Relaxed structures from a DFT study of interstitial Co in AlF3 (R-3c)

They can include metastable forms and reference structures, such as a clean host or a free molecule. Learned potentials proposed many of the starting structures, and made any amorphous part.

A periodic cell (Al38CoF114, charge -2, atomic moments summing to 1.1 μB), relaxed in r2SCAN:
153
Lattice="0 0 -12.4844 7.326 9.8692 4.1615 12.21 -1.4099 -4.1615" pbc="T T T"
F 12.656 0.043 -15.665
Al 12.203 1.437 -14.598
F 6.271 0.284 -13.72
F 11.198 0.305 -13.64
F 8.713 1.037 -13.514
F 13.613 1.074 -13.543
F 11.794 2.828 -13.533
Al 9.838 0.012 -12.487
Al 12.201 4.25 -12.485
Al 5.029 0.059 -12.405
F 4.725 1.806 -11.762
F 10.881 -1.149 -11.548
F 10.481 1.313 -11.489
F 12.633 5.689 -11.473
F 8.542 -0.487 -11.369
F 3.537 -0.329 -11.406
F 6.5 0.572 -11.394
Co 7.696 2.158 -11.408
F 13.236 3.204 -11.449
F 10.812 3.941 -11.445
F 15.658 3.957 -11.399
F 5.617 4.201 -11.379
F 15.667 7.404 -11.43
F 18.134 8.136 -11.435
F 3.205 3.438 -11.166
Al 9.633 2.832 -10.533
Al 14.644 2.839 -10.408
Al 4.798 2.95 -10.435
Al 12.229 7.083 -10.381
Al 17.104 7.073 -10.395
F 2.022 0.012 -9.378
F 11.8 -0.024 -9.363
F 3.854 1.775 -9.38
F 13.621 1.76 -9.394
F 6.264 2.37 -9.446
F 11.156 2.48 -9.408
F 11.216 5.994 -9.368
F 16.117 5.969 -9.365
F 8.758 6.741 -9.363
F 13.688 6.675 -9.398
F 16.685 8.468 -9.377
F 9.37 4.245 -9.323
F 14.247 4.216 -9.324
F 6.309 6.006 -9.344
F 11.833 8.45 -9.333
F 6.913 -0.147 -9.184
F 4.466 4.201 -9.183
F 8.862 1.571 -9.11
Al 12.157 1.44 -8.372
Al 2.445 1.43 -8.346
Al 7.322 1.371 -8.305
Al 14.684 5.639 -8.307
Al 4.883 5.675 -8.299
Al 9.769 5.651 -8.346
F 3.446 0.348 -7.304
F 13.221 0.429 -7.278
F 1.036 1.077 -7.286
F 5.858 1.103 -7.274
F 10.772 1.065 -7.276
F 2.849 2.852 -7.307
F 7.671 2.855 -7.318
F 12.589 2.858 -7.339
F 10.771 4.617 -7.263
F 15.695 4.567 -7.259
F 8.338 5.334 -7.275
F 13.231 5.312 -7.287
F 15.126 7.019 -7.278
F 5.306 7.102 -7.301
F 10.191 7.066 -7.298
F 13.092 8.377 -7.291
F 8.378 8.845 -7.307
F 5.889 4.654 -7.226
F 8.244 0.335 -7.117
Al 4.872 0.011 -6.251
Al 12.2 4.246 -6.271
Al 7.331 4.251 -6.256
Al 9.805 8.48 -6.264
Al 14.591 8.467 -6.281
Al 9.755 -0.002 -6.246
F 13.639 3.866 -5.277
F 6.309 -0.344 -5.213
F 11.191 -0.347 -5.214
F 4.412 1.426 -5.245
F 9.374 1.407 -5.196
F 6.305 3.186 -5.23
F 11.2 3.159 -5.232
F 3.867 3.885 -5.224
F 8.765 3.877 -5.241
F 6.927 5.644 -5.185
F 11.796 5.625 -5.184
F 16.692 5.608 -5.169
F 13.662 7.323 -5.156
F 8.76 7.413 -5.233
F 18.515 7.392 -5.223
F 6.328 8.116 -5.204
F 11.2 8.116 -5.19
F 16.05 8.058 -5.203
Al 4.881 2.819 -4.185
Al 9.777 2.829 -4.181
Al 14.617 2.867 -4.161
Al 7.345 7.055 -4.16
Al 12.207 7.052 -4.157
Al 17.075 7.055 -4.175
F 5.905 1.671 -3.296
F 2.807 0.047 -3.222
F 7.807 0.021 -3.175
F 8.355 2.478 -3.165
F 13.106 2.56 -3.193
F 5.295 4.231 -3.154
F 10.203 4.243 -3.161
F 14.995 4.361 -3.224
F 17.497 8.488 -3.156
F 10.761 1.758 -3.134
F 3.462 2.502 -3.127
F 8.357 5.982 -3.149
F 13.174 6.019 -3.058
F 5.919 6.706 -3.108
F 10.759 6.719 -3.13
F 15.658 6.751 -3.084
F 7.798 8.443 -3.124
F 12.615 8.474 -3.125
Al 2.456 1.411 -2.099
Al 7.296 1.428 -2.144
Al 9.758 5.627 -2.079
Al 14.638 5.669 -2.078
Al 7.337 9.863 -2.099
Al 4.931 5.606 -2.04
F 6.715 2.866 -1.34
F 3.864 0.895 -1.185
F 1.402 0.344 -1.095
F 8.76 4.58 -1.08
F 11.221 5.309 -1.078
F 16.073 5.278 -1.061
F 11.197 8.8 -1.057
F 8.756 9.506 -1.076
F 2.095 2.786 -0.972
F 3.866 4.552 -1.021
F 13.649 4.573 -1.045
F 6.346 5.279 -1.026
F 9.36 7.048 -1.036
F 14.236 7.054 -1.012
F 16.115 8.761 -1.023
Al 0.011 0.015 -0.018
Al 9.761 8.459 -0.011
Al 14.662 8.477 0.002
Al 7.359 4.122 0.114
F 7.756 5.698 1.027
F 8.332 8.147 1.038
F 13.24 8.143 1.041
F 5.882 7.441 1.059
F 10.789 7.436 1.052
Al 7.322 7.051 2.069
F 6.905 8.462 3.131

A periodic cell (Al38CoF114, atomic moments summing to 1.2 μB), relaxed in r2SCAN:
153
Lattice="0 0 -12.4844 7.326 9.8692 4.1615 12.21 -1.4099 -4.1615" pbc="T T T"
F 12.644 0.003 -15.643
Al 12.009 1.337 -14.611
F 13.541 1.035 -13.558
F 6.309 0.335 -13.519
F 8.732 1.061 -13.482
F 16.079 5.28 -13.51
F 11.192 0.268 -13.439
F 11.748 2.785 -13.389
Al 4.885 0.004 -12.473
Al 9.736 -0.019 -12.448
Al 12.201 4.245 -12.434
F 15.662 7.402 -11.452
F 18.11 8.12 -11.452
F 10.734 -1.089 -11.397
F 3.451 -0.331 -11.441
F 8.309 -0.343 -11.419
F 5.332 1.4 -11.429
F 10.174 1.409 -11.427
F 8.346 3.171 -11.446
F 13.231 3.199 -11.414
F 5.922 3.903 -11.426
F 10.775 3.928 -11.389
F 15.686 3.884 -11.432
F 12.641 5.667 -11.447
Al 12.202 -1.403 -10.401
Al 4.907 2.82 -10.398
Al 9.762 2.822 -10.39
Al 14.663 2.82 -10.401
Al 12.213 7.071 -10.402
Al 17.093 7.063 -10.415
F 2.014 -0.006 -9.37
F 6.884 -0.011 -9.362
F 11.782 0 -9.36
F 8.751 1.744 -9.365
F 13.648 1.736 -9.382
F 3.835 1.778 -9.393
F 6.319 2.471 -9.356
F 11.198 2.477 -9.362
F 4.486 4.227 -9.353
F 14.245 4.231 -9.357
F 6.324 5.979 -9.361
F 11.195 5.996 -9.378
F 16.091 5.984 -9.374
F 8.752 6.71 -9.357
F 13.647 6.718 -9.368
F 11.786 8.471 -9.361
F 16.651 8.451 -9.352
F 9.334 4.227 -9.345
Al 2.392 1.435 -8.358
Al 7.325 1.396 -8.321
Al 12.219 1.408 -8.333
Al 4.909 5.629 -8.304
Al 9.77 5.646 -8.328
Al 14.666 5.649 -8.334
F 8.334 0.289 -7.327
F 3.44 0.373 -7.303
F 13.235 0.354 -7.282
F 0.99 1.078 -7.28
F 5.891 1.075 -7.283
F 10.786 1.058 -7.299
F 2.834 2.84 -7.317
F 7.758 2.797 -7.283
F 12.671 2.835 -7.334
F 5.936 4.579 -7.261
F 10.812 4.594 -7.315
F 15.675 4.577 -7.293
F 13.237 5.319 -7.284
F 5.312 7.057 -7.286
F 10.188 7.06 -7.293
F 15.077 7.052 -7.286
F 8.337 8.805 -7.296
F 13.209 8.785 -7.278
F 8.376 5.28 -7.25
Al 4.866 0.013 -6.257
Al 9.765 -0.035 -6.281
Al 12.23 4.229 -6.291
Al 9.762 8.466 -6.253
Al 7.378 4.197 -6.209
Al 14.637 8.447 -6.232
F 9.287 1.368 -5.29
F 11.193 3.107 -5.336
F 11.204 -0.363 -5.249
F 6.304 -0.344 -5.216
F 4.46 1.413 -5.2
F 14.259 1.428 -5.209
F 6.322 3.142 -5.204
F 8.782 3.785 -5.17
F 3.88 3.88 -5.208
F 13.662 3.871 -5.222
F 6.954 5.623 -5.176
F 11.793 5.609 -5.182
F 16.676 5.63 -5.211
F 8.76 7.397 -5.208
F 13.63 7.372 -5.198
F 18.536 7.372 -5.201
F 6.32 8.13 -5.22
F 11.194 8.103 -5.213
F 16.073 8.1 -5.202
Al 12.207 -1.41 -4.181
Al 4.896 2.821 -4.164
Al 14.754 2.833 -4.202
Al 17.096 7.033 -4.172
Al 7.326 7.075 -4.176
Al 12.198 7.059 -4.159
Al 9.805 2.609 -4.115
F 5.335 4.249 -3.151
F 15.123 4.262 -3.154
F 10.08 4.4 -3.172
F 2.885 0.026 -3.117
F 7.728 0.009 -3.129
F 10.414 1.118 -3.123
F 5.894 1.757 -3.111
F 3.469 2.496 -3.115
F 8.331 2.491 -3.085
F 13.422 2.472 -3.07
Co 11.821 3.557 -3.121
F 13.217 5.977 -3.116
F 8.3 6.066 -3.066
F 5.883 6.747 -3.148
F 15.668 6.714 -3.112
F 10.779 6.766 -3.084
F 17.529 8.439 -3.149
F 7.743 8.493 -3.14
F 12.629 8.472 -3.135
Al 2.454 1.426 -2.077
Al 7.321 1.407 -2.064
Al 14.669 5.639 -2.072
Al 4.916 5.657 -2.115
Al 9.724 5.73 -2.038
F 1.437 0.344 -1.056
F 3.928 4.566 -1.086
F 13.615 4.56 -1.056
F 6.333 5.315 -1.054
F 11.18 8.815 -1.053
F 16.078 8.777 -1.062
F 3.879 1.08 -1.027
F 6.899 2.826 -1.026
F 8.758 4.597 -1.03
F 11.171 5.303 -1.018
F 14.227 7.039 -1.037
F 9.314 7.094 -0.998
F 8.749 9.555 -1.026
Al 7.331 4.24 0.003
Al 9.766 8.501 0.021
Al 14.649 8.468 -0.011
F 3.545 3.173 0.986
F 7.759 5.655 1.037
F 5.894 7.378 1.037
F 10.782 7.417 1.04
F 13.221 8.134 1.039
F 8.339 8.151 1.067
Al 7.327 7.053 2.081
F 6.896 8.452 3.121

A periodic cell (Al38CoF114, charge +2, atomic moments summing to 3 μB), relaxed in r2SCAN:
153
Lattice="0 0 -12.4844 7.326 9.8692 4.1615 12.21 -1.4099 -4.1615" pbc="T T T"
F 12.624 0.019 -15.627
Al 12.187 1.32 -14.51
F 11.81 2.845 -13.59
F 6.307 0.324 -13.504
F 11.175 0.313 -13.506
F 8.752 1.065 -13.517
F 13.645 1.074 -13.532
F 16.119 5.292 -13.507
Al 4.872 0.001 -12.473
Al 9.736 -0.02 -12.461
Al 12.21 4.23 -12.442
F 3.428 -0.328 -11.453
F 13.238 3.162 -11.464
F 10.771 3.873 -11.464
F 12.62 5.654 -11.464
F 15.665 7.386 -11.455
F 18.096 8.144 -11.456
F 10.768 -1.086 -11.444
F 8.311 -0.332 -11.434
F 5.305 1.404 -11.425
F 10.184 1.401 -11.444
F 3.452 3.139 -11.411
F 8.332 3.161 -11.441
F 5.878 3.888 -11.439
F 15.673 3.89 -11.445
Al 4.913 2.804 -10.368
Al 9.756 2.805 -10.398
Al 14.671 2.817 -10.399
Al 12.203 7.068 -10.399
Al 17.103 7.058 -10.417
F 2.011 0.01 -9.373
F 11.778 -0.018 -9.375
F 8.758 1.737 -9.357
F 13.638 1.755 -9.371
F 11.201 2.479 -9.362
F 4.47 4.227 -9.356
F 9.353 4.231 -9.371
F 14.231 4.231 -9.363
F 6.328 5.971 -9.362
F 11.199 5.98 -9.362
F 16.105 5.98 -9.375
F 8.748 6.728 -9.376
F 13.639 6.704 -9.371
F 11.777 8.467 -9.358
F 16.659 8.454 -9.362
F 6.888 -0.018 -9.344
F 3.88 1.745 -9.347
F 6.335 2.48 -9.343
Al 12.207 1.376 -8.353
Al 9.739 5.66 -8.353
Al 14.683 5.654 -8.353
Al 2.452 1.4 -8.309
Al 7.331 1.398 -8.311
Al 4.918 5.623 -8.3
F 3.461 0.327 -7.276
F 8.338 0.312 -7.292
F 13.229 0.349 -7.286
F 1.007 1.07 -7.293
F 5.9 1.072 -7.264
F 10.783 1.063 -7.287
F 2.864 2.815 -7.279
F 7.771 2.802 -7.26
F 12.642 2.797 -7.278
F 5.9 4.544 -7.272
F 10.752 4.573 -7.277
F 15.667 4.578 -7.287
F 8.339 5.288 -7.286
F 13.236 5.32 -7.277
F 5.325 7.048 -7.281
F 10.18 7.05 -7.287
F 15.061 7.053 -7.286
F 8.309 8.805 -7.303
F 13.193 8.788 -7.26
Al 12.21 4.23 -6.379
Al 9.77 -0.043 -6.277
Al 9.73 8.48 -6.277
Al 4.883 0.033 -6.207
Al 7.326 4.221 -6.246
Al 14.644 8.463 -6.246
F 6.319 -0.332 -5.187
F 11.192 -0.331 -5.216
F 4.453 1.427 -5.181
F 9.336 1.379 -5.229
F 14.218 1.438 -5.195
F 6.34 3.155 -5.182
F 3.886 3.896 -5.196
F 8.788 3.887 -5.195
F 6.93 5.637 -5.206
F 16.669 5.629 -5.217
F 8.769 7.392 -5.217
F 13.624 7.365 -5.194
F 18.534 7.367 -5.224
F 6.332 8.138 -5.223
F 11.178 8.143 -5.228
F 16.068 8.1 -5.206
F 11.244 3.195 -5.121
F 13.587 3.91 -5.12
F 11.797 5.582 -5.119
Al 9.662 2.732 -4.182
Al 14.78 2.772 -4.181
Al 17.108 7.038 -4.192
Al 7.33 7.068 -4.191
Al 12.188 7.185 -4.181
Al 4.891 2.831 -4.149
Co 12.21 4.228 -3.464
F 2.883 0.019 -3.111
F 7.755 0.014 -3.116
F 5.89 1.753 -3.102
F 10.794 1.787 -3.127
F 3.456 2.51 -3.099
F 8.319 2.491 -3.088
F 13.201 2.528 -3.119
F 5.328 4.245 -3.129
F 10.242 4.222 -3.121
F 15.033 4.225 -3.127
F 13.187 5.937 -3.12
F 8.357 5.976 -3.143
F 5.913 6.731 -3.141
F 10.802 6.678 -3.127
F 15.65 6.694 -3.144
F 17.525 8.433 -3.142
F 7.774 8.455 -3.133
F 12.65 8.469 -3.088
Al 2.45 1.415 -2.084
Al 4.92 5.663 -2.115
Al 7.329 9.858 -2.094
Al 7.299 1.392 -2.046
Al 9.702 5.704 -2.026
Al 14.741 5.665 -2.026
F 3.905 4.577 -1.067
F 13.61 4.576 -1.105
F 11.211 5.268 -1.105
F 1.423 0.364 -1.044
F 3.866 1.093 -1.021
F 6.897 2.818 -1.025
F 8.759 4.564 -1.049
F 6.328 5.303 -1.05
F 9.336 7.085 -1.022
F 14.225 7.051 -1.049
F 11.199 8.808 -1.032
F 16.082 8.786 -1.05
F 8.76 9.545 -1.039
Al 7.312 4.226 0.014
Al 9.766 8.498 0.023
Al 14.657 8.473 0.014
Al 19.518 8.453 -0.03
F 7.749 5.643 1.03
F 5.878 7.37 1.028
F 10.774 7.399 1.04
F 8.328 8.137 1.04
F 13.224 8.121 1.042
Al 7.315 7.053 2.067
F 6.881 8.464 3.099

A periodic cell (Al16CoF48, charge +3, atomic moments summing to 3.9 μB), relaxed in r2SCAN:
65
Lattice="-4.884 -8.4593 0 -9.768 0 0 -4.884 -2.8198 -8.323" pbc="T T T"
F -9.273 -9.961 -7.297
F -14.188 -9.847 -7.295
F -16.117 -8.172 -7.3
F -8.782 -7.434 -7.293
F -6.902 -5.698 -7.265
F -13.582 -3.972 -7.295
F -8.749 -3.899 -7.26
F -6.267 -3.204 -7.271
F -11.168 -3.129 -7.306
F -11.265 -8.126 -7.184
F -13.536 -7.342 -7.169
F -11.758 -5.778 -7.169
Al -14.792 -8.556 -6.254
Al -9.597 -8.614 -6.27
Al -7.302 -4.264 -6.263
Al -12.159 -4.079 -6.255
Co -12.137 -7.089 -5.687
F -15.627 -9.636 -5.173
F -10.748 -9.523 -5.209
F -8.261 -8.791 -5.169
F -13.13 -8.686 -5.223
F -15.039 -7.106 -5.205
F -10.299 -7.094 -5.221
F -13.112 -5.477 -5.249
F -8.338 -5.33 -5.196
F -10.783 -4.615 -5.207
F -5.852 -4.627 -5.208
F -12.678 -2.834 -5.162
F -7.708 -2.825 -5.208
Al -4.978 -5.68 -4.086
Al -9.685 -5.574 -4.075
Al -7.25 -1.54 -4.086
Al -12.185 -1.445 -4.092
F -11.765 -8.466 -3.197
F -13.602 -6.757 -3.194
F -11.204 -6.031 -3.206
F -4.403 -4.273 -3.155
F -6.827 -8.499 -3.112
F -8.762 -6.776 -3.144
F -6.368 -5.995 -3.083
F -9.27 -4.218 -3.068
F -11.204 -2.562 -3.113
F -6.278 -2.574 -3.075
F -8.744 -1.745 -3.143
F -3.877 -1.736 -3.113
Al -7.323 -7.136 -2.074
Al -9.777 -2.812 -2.072
Al -4.808 -2.849 -2.075
Al -12.19 -7.081 -2.047
F -13.199 -8.172 -1.062
F -10.732 -7.421 -1.076
F -12.621 -5.653 -1.073
F -3.397 -3.168 -1.055
F -10.208 -1.431 -1.058
F -8.298 -8.2 -1.048
F -5.883 -7.382 -1.011
F -7.812 -5.705 -1.035
F -5.81 -3.987 -1.039
F -10.712 -3.933 -1.012
F -8.291 -3.111 -1.033
F -5.309 -1.481 -1.004
Al -7.304 -4.273 -0.222
Al -12.196 -4.242 -0.03
Al -9.76 -0.06 -0.033
Al -4.833 -0.033 -0.028

A periodic cell (Al16CoF48, charge +1, atomic moments summing to 1.9 μB), relaxed in r2SCAN:
65
Lattice="-4.884 -8.4593 0 -9.768 0 0 -4.884 -2.8198 -8.323" pbc="T T T"
Al -12.215 -7.059 -8.282
Al -14.635 -2.825 -8.32
Al -9.782 -2.819 -8.308
F -14.209 -9.878 -7.291
F -9.325 -9.88 -7.289
F -16.094 -8.155 -7.297
F -11.194 -8.138 -7.295
F -13.654 -7.401 -7.294
F -8.764 -7.391 -7.297
F -6.898 -5.656 -7.301
F -11.773 -5.646 -7.279
F -13.642 -3.915 -7.286
F -8.772 -3.895 -7.265
F -6.315 -3.156 -7.288
F -11.21 -3.146 -7.28
Al -14.668 -8.483 -6.267
Al -9.753 -8.476 -6.257
Al -12.199 -4.229 -6.252
Al -7.322 -4.245 -6.296
F -15.652 -9.555 -5.213
F -10.774 -9.537 -5.214
F -13.226 -8.793 -5.235
F -8.329 -8.808 -5.204
F -15.069 -7.075 -5.231
F -10.2 -7.071 -5.217
F -13.186 -5.32 -5.206
F -8.326 -5.308 -5.2
F -10.762 -4.57 -5.206
F -5.883 -4.62 -5.236
F -7.694 -2.852 -5.158
F -12.645 -2.84 -5.204
Al -12.221 -9.794 -4.193
Al -14.598 -5.697 -4.213
Al -9.797 -5.684 -4.185
Al -12.202 -1.434 -4.185
F -11.789 -8.414 -3.154
F -6.313 -6.104 -3.172
F -6.902 -8.518 -3.107
F -13.641 -6.712 -3.117
F -8.757 -6.726 -3.119
F -11.204 -5.963 -3.119
F -9.326 -4.245 -3.118
Co -7.198 -4.222 -3.134
F -4.591 -4.236 -3.136
F -11.194 -2.516 -3.141
F -6.302 -2.351 -3.074
F -8.749 -1.756 -3.127
F -3.861 -1.766 -3.127
Al -7.339 -7.14 -2.059
Al -12.206 -7.046 -2.07
Al -9.799 -2.797 -2.063
Al -4.827 -2.785 -2.046
F -13.211 -8.139 -1.051
F -7.715 -5.644 -1.071
F -5.917 -3.871 -1.06
F -8.341 -8.162 -1.025
F -10.77 -7.391 -1.046
F -5.889 -7.401 -1.042
F -12.646 -5.645 -1.046
F -10.771 -3.908 -1.044
F -8.348 -3.167 -1.029
F -3.428 -3.175 -1.049
F -10.208 -1.405 -1.039
F -5.297 -1.417 -1.011
Al -12.202 -4.256 -0.001

A periodic cell (Al16CoF48, charge -2, atomic moments summing to 1.1 μB), relaxed in r2SCAN:
65
Lattice="-4.884 -8.4593 0 -9.768 0 0 -4.884 -2.8198 -8.323" pbc="T T T"
Al -14.706 -11.195 -8.275
Al -7.358 -6.994 -8.259
Al -12.18 -6.968 -8.246
F -13.29 -3.909 -7.832
F -9.081 -9.816 -7.507
F -8.742 -3.849 -7.39
F -16.074 -8.067 -7.254
F -11.213 -8.069 -7.255
F -13.665 -7.282 -7.256
F -6.303 -3.171 -7.253
F -14.239 -9.78 -7.245
F -8.772 -7.342 -7.221
F -11.776 -5.592 -7.198
F -6.919 -5.586 -7.223
F -11.146 -3.11 -7.181
Al -14.632 -8.356 -6.194
Al -7.437 -4.152 -6.204
Al -12.389 -4.11 -6.213
Al -9.813 -8.502 -6.091
F -4.368 -3.54 -5.857
F -8.5 -5.289 -5.3
F -13.213 -8.617 -5.166
F -15.139 -6.93 -5.2
F -10.888 -4.546 -5.154
F -8.106 -2.834 -5.228
Co -5.377 -2.01 -5.226
F -15.539 -9.366 -5.06
F -8.102 -8.528 -5.115
F -10.253 -7 -5.121
F -13.172 -5.418 -5.148
F -12.287 -2.633 -5.122
F -6.206 -4.61 -4.978
Al -12.111 -9.775 -4.22
Al -9.833 -5.568 -4.163
Al -4.907 -5.55 -4.152
Al -7.263 -9.705 -4.09
F -11.762 -8.347 -3.067
F -13.642 -6.586 -3.137
F -8.719 -6.569 -3.11
F -9.378 -4.152 -3.122
F -4.467 -4.134 -3.123
F -8.74 -1.656 -3.088
F -3.867 -1.69 -3.088
F -6.879 -8.374 -2.965
F -11.187 -5.885 -3.029
F -6.251 -5.937 -2.981
F -11.194 -2.36 -3.021
F -6.465 -2.559 -2.819
Al -12.248 -6.965 -2.081
Al -9.736 -2.736 -2.062
Al -7.344 -6.944 -2.002
Al -4.918 -2.751 -2.022
F -13.381 -8.022 -1.273
F -8.448 -7.981 -1.042
F -12.653 -5.539 -1.038
F -7.77 -5.54 -0.987
F -10.79 -3.819 -0.998
F -8.333 -3.145 -1.019
F -3.461 -3.083 -1.001
F -10.248 -1.357 -1.021
F -5.329 -1.318 -1.01
F -10.894 -7.319 -0.931
F -5.998 -7.336 -0.897
F -5.816 -3.866 -0.909
Al -14.6 -8.417 -0.005

A periodic cell (Al16CoF48, charge +3, net moment 4 μB), relaxed in HSE06:
65
Lattice="-4.884 -8.4593 0 -9.768 0 0 -4.884 -2.8198 -8.323" pbc="T T T"
Al -9.688 -11.172 -8.262
Al -17.037 -7.168 -8.265
Al -12.207 -7.049 -8.279
Al -7.324 -4.232 -8.259
Al -9.898 -2.807 -8.264
F -6.794 -5.653 -7.388
F -8.821 -3.977 -7.392
F -6.358 -3.061 -7.39
F -14.192 -9.918 -7.262
F -9.291 -9.818 -7.256
F -16.064 -8.192 -7.258
F -11.173 -8.114 -7.281
F -13.648 -7.414 -7.285
F -8.731 -7.334 -7.263
F -11.804 -5.621 -7.282
F -13.7 -3.897 -7.26
F -11.271 -3.139 -7.259
Al -14.637 -8.46 -6.219
Al -9.77 -8.445 -6.218
Al -12.215 -4.24 -6.218
F -15.637 -9.526 -5.181
F -10.809 -9.544 -5.175
F -8.344 -8.779 -5.184
F -13.224 -8.694 -5.153
F -10.268 -7.101 -5.155
F -15.069 -7.008 -5.178
F -13.123 -5.346 -5.151
F -10.742 -4.589 -5.177
F -12.638 -2.838 -5.184
F -8.342 -5.46 -5.083
F -5.74 -4.493 -5.084
F -7.876 -2.725 -5.093
Al -17.093 -9.869 -4.197
Co -7.32 -4.227 -4.233
Al -12.25 -9.709 -4.134
Al -9.885 -5.752 -4.129
Al -14.488 -5.686 -4.13
F -6.42 -5.807 -3.194
F -9.14 -4.222 -3.192
F -6.415 -2.667 -3.191
F -6.91 -8.431 -3.134
F -11.172 -2.49 -3.133
F -3.898 -1.769 -3.137
F -11.719 -8.448 -3.044
F -13.661 -6.783 -3.046
F -8.817 -6.744 -2.99
F -11.248 -5.93 -3.049
F -4.397 -4.268 -2.988
F -8.757 -1.679 -2.993
Al -7.299 -7.064 -2.07
Al -9.792 -2.832 -2.071
Al -4.88 -2.792 -2.07
Al -12.208 -7.052 -2.015
F -5.804 -7.368 -1.119
F -10.8 -3.978 -1.121
F -5.366 -1.344 -1.122
F -13.184 -8.185 -1.008
F -10.735 -7.326 -1.012
F -7.701 -5.684 -1.019
F -12.7 -5.636 -1.012
F -5.873 -3.829 -1.018
F -8.395 -3.174 -1.02
F -8.119 -8.402 -0.942
F -3.31 -2.832 -0.95
F -10.541 -1.453 -0.945

A periodic cell (Al16CoF48, charge +2, net moment 3 μB), relaxed in HSE06:
65
Lattice="-4.884 -8.4593 0 -9.768 0 0 -4.884 -2.8198 -8.323" pbc="T T T"
Al -19.514 -11.256 -8.32
Al -14.685 -11.27 -8.321
Al -17.086 -7.081 -8.32
Al -12.21 -7.049 -8.299
F -14.217 -9.888 -7.27
F -9.326 -9.864 -7.297
F -16.087 -8.141 -7.299
F -11.187 -8.126 -7.314
F -13.649 -7.396 -7.307
F -8.752 -7.371 -7.274
F -6.869 -5.657 -7.279
F -11.79 -5.625 -7.314
F -13.665 -3.891 -7.27
F -8.791 -3.913 -7.28
F -11.215 -3.142 -7.294
F -6.325 -3.12 -7.282
Al -7.328 -4.23 -6.38
Al -14.672 -8.462 -6.271
Al -9.756 -8.475 -6.271
Al -12.203 -4.211 -6.271
F -15.66 -9.509 -5.202
F -10.798 -9.54 -5.217
F -13.236 -8.762 -5.22
F -8.357 -8.807 -5.199
F -10.217 -7.081 -5.222
F -15.074 -7.021 -5.224
F -13.182 -5.307 -5.225
F -10.755 -4.583 -5.224
F -12.617 -2.833 -5.2
F -8.293 -5.268 -5.131
F -5.946 -4.547 -5.127
F -7.738 -2.874 -5.126
Al -17.094 -9.869 -4.188
Al -12.226 -9.741 -4.188
Al -14.534 -5.69 -4.19
Al -9.872 -5.717 -4.19
Co -7.326 -4.231 -3.485
F -6.918 -8.452 -3.131
F -11.756 -8.441 -3.107
F -13.642 -6.747 -3.11
F -8.754 -6.672 -3.127
F -11.238 -5.962 -3.116
F -6.329 -5.944 -3.127
F -9.309 -4.233 -3.132
F -4.497 -4.244 -3.128
F -11.185 -2.473 -3.132
F -6.337 -2.511 -3.132
F -8.732 -1.772 -3.129
F -3.87 -1.765 -3.126
Al -7.353 -7.128 -2.037
Al -12.211 -7.049 -2.039
Al -9.824 -2.758 -2.036
Al -4.803 -2.803 -2.035
F -5.891 -7.384 -1.054
F -7.728 -5.617 -1.107
F -10.774 -3.896 -1.051
F -5.922 -3.88 -1.104
F -8.328 -3.188 -1.107
F -5.314 -1.407 -1.055
F -8.352 -8.153 -1.023
F -13.205 -8.144 -1.04
F -10.767 -7.364 -1.04
F -12.661 -5.64 -1.041
F -3.42 -3.153 -1.013
F -10.212 -1.384 -1.015

A periodic cell (Al16CoF48, charge +1, net moment 2 μB), relaxed in HSE06:
65
Lattice="-4.884 -8.4593 0 -9.768 0 0 -4.884 -2.8198 -8.323" pbc="T T T"
F -14.237 -9.891 -7.275
F -9.352 -9.882 -7.291
F -16.096 -8.138 -7.292
F -11.199 -8.127 -7.303
F -13.653 -7.414 -7.305
F -8.762 -7.395 -7.277
F -6.907 -5.66 -7.29
F -11.808 -5.645 -7.304
F -13.662 -3.902 -7.275
F -8.78 -3.908 -7.29
F -11.214 -3.168 -7.294
F -6.326 -3.161 -7.295
Al -14.671 -8.471 -6.263
Al -9.773 -8.48 -6.263
Al -12.214 -4.234 -6.263
Al -7.335 -4.241 -6.334
F -15.671 -9.525 -5.205
F -10.802 -9.536 -5.217
F -13.238 -8.778 -5.21
F -8.358 -8.819 -5.208
F -15.072 -7.05 -5.219
F -10.221 -7.084 -5.211
F -13.196 -5.32 -5.208
F -8.361 -5.312 -5.209
F -10.783 -4.596 -5.22
F -5.893 -4.594 -5.213
F -12.626 -2.84 -5.207
F -7.75 -2.815 -5.213
Al -12.227 -9.793 -4.179
Al -14.582 -5.689 -4.179
Al -9.85 -5.702 -4.178
Al -12.22 -1.422 -4.181
Co -7.336 -4.24 -3.591
F -11.787 -8.45 -3.115
F -6.932 -8.476 -3.126
F -13.641 -6.744 -3.115
F -8.763 -6.703 -3.132
F -11.237 -5.992 -3.118
F -6.29 -6.03 -3.115
F -9.409 -4.257 -3.111
F -4.493 -4.246 -3.133
F -11.205 -2.477 -3.126
F -6.314 -2.441 -3.111
F -8.755 -1.778 -3.136
F -3.874 -1.776 -3.128
Al -12.22 -7.062 -2.053
Al -7.345 -7.109 -2.059
Al -9.814 -2.801 -2.058
Al -4.849 -2.816 -2.059
F -7.734 -5.655 -1.065
F -5.91 -3.881 -1.064
F -8.359 -3.189 -1.066
F -13.218 -8.143 -1.036
F -8.353 -8.141 -1.03
F -10.781 -7.385 -1.039
F -5.901 -7.414 -1.045
F -12.656 -5.654 -1.039
F -10.8 -3.895 -1.042
F -3.448 -3.175 -1.033
F -10.202 -1.408 -1.034
F -5.304 -1.413 -1.044
Al -12.22 -4.261 -0.001
Al -7.335 -4.242 0.001
Al -9.761 -0.004 -0.001
Al -4.909 -0.002 -0.001
